Relaxed structures: In2PSb

Films of In2PSb with (11-20) faces were cut to different thicknesses. Each has the bulk's composition, and bare surfaces. Indices refer to the conventional cell of the ordered crystal (R3m). On the cubic axes of the simpler crystal in which P and Sb aren't told apart, (11-20) is of the type {110}. The in-plane lattice was held at the bulk's, and all atoms relaxed.

The (11-20) surface of In2PSb (R3m), 6.5 Å film, relaxed in PBEsol (VASP):
12
Lattice="7.6241 0.0001 0 -2.515 7.1552 0 0 0 17.3661" pbc="T T F"
Sb -1.291 6.343 6.08
P 3.817 2.653 6.412
In 6.08 3.666 6.829
In 3.717 0.177 6.979
Sb 0.221 2.548 8.683
In 2.897 3.49 8.683
P 2.743 6.124 8.683
In -2.388 6.882 8.683
In 3.717 0.177 10.387
In 6.08 3.666 10.537
P 3.817 2.653 10.955
Sb -1.291 6.343 11.286

The (11-20) surface of In2PSb (R3m), 8.7 Å film, relaxed in PBEsol (VASP):
16
Lattice="7.6241 0.0001 0 -2.515 7.1552 0 0 0 19.5491" pbc="T T F"
Sb -1.248 6.306 5.927
P 3.818 2.659 6.503
In 6.053 3.734 6.985
In 3.615 0.194 7.121
In 5.105 6.986 8.369
In 2.81 3.558 8.665
P 2.694 6.17 8.72
Sb 0.145 2.591 8.84
Sb -1.113 6.169 10.709
P 3.951 2.592 10.829
In 1.552 7.136 10.884
In 6.362 3.408 11.18
In 2.358 3.771 12.428
In 7.31 0.157 12.564
P 2.561 6.237 13.046
Sb 0.009 2.729 13.622
